Relaxed structures: Ga4Sb3P

The amount of Se in Ga4Sb3P was varied, by putting it in place of one Sb atom in cells of 32 and 16 atoms. In each cell the atoms and the lattice relaxed.

Se substituting for Sb in Ga4Sb3P (P-43m), 8.33% Se, relaxed in r2SCAN (VASP):
{"group": "I-42m", "cell": {"a": 11.951, "c": 11.835}, "sites": [["Ga", "8i", 0.1306, 0.1306, 0.1148], ["Ga", "8i", 0.1324, 0.1324, 0.6166], ["Ga", "16j", 0.1313, 0.3667, 0.3807], ["P", "8i", 0.2492, 0.2492, 0.9979], ["Sb", "2b", 0, 0, 0.5], ["Sb", "4c", 0, 0.5, 0], ["Sb", "16j", 0.0016, 0.2481, 0.7517], ["Se", "2a", 0, 0, 0]]}

Se substituting for Sb in Ga4Sb3P (P-43m), 8.33% Se, relaxed in PBEsol (VASP):
{"group": "I-42m", "cell": {"a": 11.911, "c": 11.798}, "sites": [["Ga", "8i", 0.1305, 0.1305, 0.1145], ["Ga", "8i", 0.1328, 0.1328, 0.6163], ["Ga", "16j", 0.1315, 0.3668, 0.3808], ["P", "8i", 0.2491, 0.2491, 0.9978], ["Sb", "2b", 0, 0, 0.5], ["Sb", "4c", 0, 0.5, 0], ["Sb", "16j", 0.0015, 0.248, 0.7515], ["Se", "2a", 0, 0, 0]]}

Se substituting for Sb in Ga4Sb3P (P-43m), 16.7% Se, relaxed in r2SCAN (VASP):
{"group": "I-4m2", "cell": {"a": 8.469, "c": 11.723}, "sites": [["Ga", "8i", 0, 0.236, 0.8648], ["Ga", "8i", 0, 0.2371, 0.3686], ["P", "4e", 0, 0, 0.2526], ["Sb", "2c", 0, 0.5, 0.25], ["Sb", "8g", 0.2499, 0.2499, 0], ["Se", "2d", 0, 0.5, 0.75]]}

Se substituting for Sb in Ga4Sb3P (P-43m), 16.7% Se, relaxed in PBEsol (VASP):
{"group": "I-4m2", "cell": {"a": 8.44, "c": 11.676}, "sites": [["Ga", "8i", 0, 0.2361, 0.8645], ["Ga", "8i", 0, 0.2369, 0.3685], ["P", "4e", 0, 0, 0.2528], ["Sb", "2c", 0, 0.5, 0.25], ["Sb", "8g", 0.2497, 0.2497, 0], ["Se", "2d", 0, 0.5, 0.75]]}
